Relaxed structures: MgZn5O6

In MgZn5O6, every Zn atom was replaced by Cu, Cd or Hg. Each began in the structure of MgZn5O6, and the atoms and the lattice relaxed within its symmetry.

MgCd5O6 (Cm), relaxed in PBE (VASP):
{"group": "Cm", "cell": {"a": 13.102, "b": 3.591, "c": 8.512, "beta": 103.93}, "sites": [["Cd", "2a", 0.053, 0, 0.6022], ["Cd", "2a", 0.1085, 0, 0.2292], ["Cd", "2a", 0.2267, 0.5, 0.9482], ["Cd", "2a", 0.2809, 0.5, 0.5464], ["Cd", "2a", 0.4445, 0, 0.8943], ["Mg", "2a", 0.388, 0, 0.2771], ["O", "2a", 0.0963, 0.5, 0.075], ["O", "2a", 0.1532, 0.5, 0.6808], ["O", "2a", 0.2704, 0, 0.3906], ["O", "2a", 0.3238, 0, 0.0396], ["O", "2a", 0.428, 0.5, 0.7389], ["O", "2a", 0.4662, 0.5, 0.3384]]}
